Relaxed structures: ErH2

Biaxial strain was applied to ErH2 in the (110) plane. Positive strain is tensile. The atoms and the rest of the lattice relaxed, so that the only stress is the imposed one.

ErH2 (Fm-3m), spin-polarized, relaxed in LDA+U (our DFT code):
{"group": "Fm-3m", "cell": {"a": 5.119}, "sites": [["Er", "4a", 0, 0, 0], ["H", "8c", 0.25, 0.25, 0.25]]}

ErH2 (Fm-3m), -2% biaxial strain in the (110) plane, spin-polarized, relaxed in PBEsol (VASP):
{"group": "Immm", "cell": {"a": 3.566, "b": 3.679, "c": 5.043}, "sites": [["Er", "2a", 0, 0, 0], ["H", "4j", 0, 0.5, 0.2452]]}

ErH2 (Fm-3m), -1% biaxial strain in the (110) plane, spin-polarized, relaxed in PBEsol (VASP):
{"group": "Immm", "cell": {"a": 3.603, "b": 3.661, "c": 5.095}, "sites": [["Er", "2a", 0, 0, 0], ["H", "4j", 0, 0.5, 0.2461]]}

ErH2 (Fm-3m), -1% biaxial strain in the (110) plane, spin-polarized, relaxed in LDA+U (our DFT code):
{"group": "Immm", "cell": {"a": 3.541, "b": 3.584, "c": 5.068}, "sites": [["Er", "2a", 0, 0, 0], ["H", "4j", 0, 0.5, 0.2481]]}

ErH2 (Fm-3m), -1% biaxial strain in the (110) plane, spin-polarized, relaxed in r2SCAN (our DFT code):
{"group": "Immm", "cell": {"a": 3.609, "b": 3.639, "c": 5.104}, "sites": [["Er", "2a", 0, 0, 0], ["H", "4j", 0, 0.5, 0.249]]}

ErH2 (Fm-3m), +1% biaxial strain in the (110) plane, spin-polarized, relaxed in PBEsol (VASP):
{"group": "Immm", "cell": {"a": 3.623, "b": 3.675, "c": 5.198}, "sites": [["Er", "2a", 0, 0, 0], ["H", "4j", 0, 0.5, 0.248]]}

ErH2 (Fm-3m), +1% biaxial strain in the (110) plane, spin-polarized, relaxed in LDA+U (our DFT code):
{"group": "Immm", "cell": {"a": 3.542, "b": 3.656, "c": 5.17}, "sites": [["Er", "2a", 0, 0, 0], ["H", "4j", 0, 0.5, 0.2454]]}

ErH2 (Fm-3m), +1% biaxial strain in the (110) plane, spin-polarized, relaxed in r2SCAN (our DFT code):
{"group": "Immm", "cell": {"a": 3.621, "b": 3.682, "c": 5.207}, "sites": [["Er", "2a", 0, 0, 0], ["H", "4j", 0, 0.5, 0.2482]]}

ErH2 (Fm-3m), +2% biaxial strain in the (110) plane, spin-polarized, relaxed in PBEsol (VASP):
{"group": "Immm", "cell": {"a": 3.607, "b": 3.712, "c": 5.249}, "sites": [["Er", "2a", 0, 0, 0], ["H", "4j", 0, 0.5, 0.2461]]}

ErH2 (Fm-3m), +2% biaxial strain in the (110) plane, spin-polarized, relaxed in LDA+U (our DFT code):
{"group": "Immm", "cell": {"a": 3.539, "b": 3.692, "c": 5.222}, "sites": [["Er", "2a", 0, 0, 0], ["H", "4j", 0, 0.5, 0.244]]}

ErH2 (Fm-3m), +2% biaxial strain in the (110) plane, spin-polarized, relaxed in r2SCAN (our DFT code):
{"group": "Immm", "cell": {"a": 3.61, "b": 3.718, "c": 5.259}, "sites": [["Er", "2a", 0, 0, 0], ["H", "4j", 0, 0.5, 0.2468]]}

ErH2 (Fm-3m), +2% biaxial strain in the (110) plane, other dimensions held, spin-polarized, relaxed in PBEsol (VASP):
{"group": "Immm", "cell": {"a": 3.639, "b": 3.712, "c": 5.249}, "sites": [["Er", "2a", 0, 0, 0], ["H", "4j", 0, 0.5, 0.2474]]}

ErH2 (Fm-3m), +2% biaxial strain in the (110) plane, other dimensions held, spin-polarized, relaxed in LDA+U (our DFT code):
{"group": "Immm", "cell": {"a": 3.62, "b": 3.692, "c": 5.222}, "sites": [["Er", "2a", 0, 0, 0], ["H", "4j", 0, 0.5, 0.2471]]}

ErH2 (Fm-3m), +2% biaxial strain in the (110) plane, other dimensions held, spin-polarized, relaxed in r2SCAN (our DFT code):
{"group": "Immm", "cell": {"a": 3.645, "b": 3.718, "c": 5.259}, "sites": [["Er", "2a", 0, 0, 0], ["H", "4j", 0, 0.5, 0.248]]}
